Relaxed structures: PbF2

The amount of In in PbF2 was varied, by putting it in place of one Pb atom in cells of 24 and 12 atoms. In each cell the atoms and the lattice relaxed.

In substituting for Pb in PbF2 (Pnma), 12.5% In, spin-polarized, relaxed in PBEsol (GPAW):
24
Lattice="-6.4132 -3.8227 -0.0097 6.4132 -3.8227 0.0097 0.0119 3.8227 7.6218" pbc="T T T"
F 0.942 -4.67 0.436
F 0.942 -1.064 0.436
Pb -1.575 -4.753 0.825
Pb -1.575 -0.981 0.825
F -3.386 -2.867 1.193
F 3.031 -2.867 1.179
F -0.231 -2.867 2.587
F -0.155 0.956 2.573
Pb 1.593 -4.764 3.022
Pb 1.593 -0.97 3.022
F 4.077 -0.966 3.302
F -2.336 -0.946 3.292
F -4.217 -2.867 4.369
F 2.313 -2.867 4.359
Pb -1.592 -2.867 4.626
Pb -1.455 0.956 4.59
F 0.095 -4.699 4.89
F 0.095 -1.035 4.89
F -3.065 -1.148 6.515
F 3.348 -0.764 6.524
Pb 1.665 -2.867 6.845
In 1.851 0.956 6.945
F -0.779 -2.867 7.136
F -1.035 0.956 7.084

In substituting for Pb in PbF2 (Pnma), 25% In, relaxed in PBEsol (GPAW):
12
Lattice="0 -3.8037 0 -6.4017 0 -0.1696 -0.2009 0 -7.5129" pbc="T T T"
F -5.531 -0.951 -7.291
Pb -1.714 -0.951 -6.763
F -3.459 -2.853 -6.449
F -0.308 -2.853 -4.995
Pb -4.992 -0.951 -4.636
F -2.527 -0.951 -4.362
F -4.451 -2.853 -3.155
Pb -1.697 -2.853 -2.957
F -0.179 -0.951 -2.741
F -3.068 -0.951 -1.193
In -4.611 -2.853 -0.783
F -0.675 -2.853 -0.6
